Trigonal ScAlSb2 from first principles

The starting structure is that of AlN (F-43m), with half of the Al replaced by Sc and N replaced by Sb in one ordered arrangement.

PBE: plane-wave DFT (VASP), gave the structure
HSE06: hybrid DFT (VASP), at the PBE geometry
PET-OMAD-S: machine-learned potential, relaxed for itself
SCAN: meta-GGA DFT (VASP), at the PBE geometry

Computing times, on virtual CPUs of a shared server
Method | k-points | One run
PBE (VASP) | 8×8×8 | 67 s on 1 CPU
SCAN (VASP) | 8×8×8 | 3 min on 1 CPU
HSE06 (VASP) | 4×4×4 | 3 min on 2 CPUs
PET-OMAD-S | n/a | under 1 s on 1 CPU
One run is the wall time to compute the 4-atom cell from scratch, at fixed geometry with those k-points, plus any analysis of its bands, orbitals and charges, which differs between methods.

Spin-orbit coupling is left out of the properties listed below, though the crystal holds Sb.

The crystal is trigonal (R3m). Its primitive cell in JSON:
{"lattice_angstrom": [[2.2335, 3.8685, 0.0], [2.2335, -3.8685, 0.0], [-2.2335, -1.2895, -7.6813]], "species": ["Al", "Sc", "Sb", "Sb"], "fractional": [[0.9982, 0.9991, 0.9972], [0.9958, 0.4979, 0.4937], [0.7425, 0.3712, 0.1137], [0.7636, 0.8818, 0.6453]]}

Sc has 4 Sb at 2.83 to 2.92 Å; Al has 4 Sb at 2.70 to 2.73 Å.

Property | Method and value
Band gap (eV) | PBE gives 0.84, HSE06 gives 1.47, SCAN gives 1.06
Formation energy (eV/atom) | PBE gives −0.260, PET-OMAD-S gives −0.214
Volume per atom (Å³) | PBE gives 33.18, PET-OMAD-S gives 31.76
Bulk modulus (GPa) | PBE gives 43, PET-OMAD-S gives 46
Harmonic-mean electron mass (m_e) | PBE gives 0.633, SCAN gives 0.653
Harmonic-mean hole mass (m_e) | PBE gives 0.37, SCAN gives 0.37

In PBE the gap is indirect; the valence edge is mainly Sb p; the conduction edge is mainly Sc d.

At 0 K, PBE finds no imaginary vibration at the zone centre.